Relaxed structures: Nb6PbSn

One point defect at a time was put into Nb6PbSn: Pb-on-Nb antisite; Sn vacancy; Nb-on-Sn antisite. The perfect cell has 32 atoms. Its lattice was held, and the atoms relaxed.

A neutral Pb-on-Nb antisite in Nb6PbSn (Pm-3), 32-atom cell, relaxed in PBE (VASP):
{"group": "Imm2", "cell": {"a": 10.684, "b": 10.684, "c": 10.684}, "sites": [["Nb", "2a", 0, 0, 0.3877], ["Nb", "2a", 0, 0, 0.626], ["Nb", "2a", 0, 0, 0.863], ["Nb", "2b", 0, 0.5, 0.127], ["Nb", "2b", 0, 0.5, 0.3729], ["Nb", "2b", 0, 0.5, 0.6257], ["Nb", "2b", 0, 0.5, 0.8724], ["Nb", "8e", 0.1278, 0.2532, 0.2525], ["Nb", "8e", 0.1278, 0.2492, 0.7507], ["Nb", "8e", 0.2478, 0.3759, 0.4976], ["Nb", "8e", 0.2485, 0.1237, 0.4989], ["Pb", "2a", 0, 0, 0.1267], ["Pb", "4d", 0, 0.252, 0.5015], ["Pb", "4d", 0, 0.2592, 0.9957], ["Sn", "4c", 0.2399, 0.5, 0.7541], ["Sn", "4c", 0.2485, 0.5, 0.2486]]}

A neutral Sn vacancy in Nb6PbSn (Pm-3), 32-atom cell, relaxed in PBE (VASP):
{"group": "Im-3", "cell": {"a": 10.684}, "sites": [["Nb", "24g", 0, 0.1218, 0.2461], ["Nb", "24g", 0, 0.3752, 0.2504], ["Pb", "8c", 0.25, 0.25, 0.25], ["Sn", "6b", 0, 0, 0.5]]}

A neutral Nb-on-Sn antisite in Nb6PbSn (Pm-3), 32-atom cell, relaxed in PBE (VASP):
{"group": "Im-3", "cell": {"a": 10.684}, "sites": [["Nb", "2a", 0, 0, 0], ["Nb", "24g", 0, 0.1217, 0.2482], ["Nb", "24g", 0, 0.3771, 0.2485], ["Pb", "8c", 0.25, 0.25, 0.25], ["Sn", "6b", 0, 0, 0.5]]}
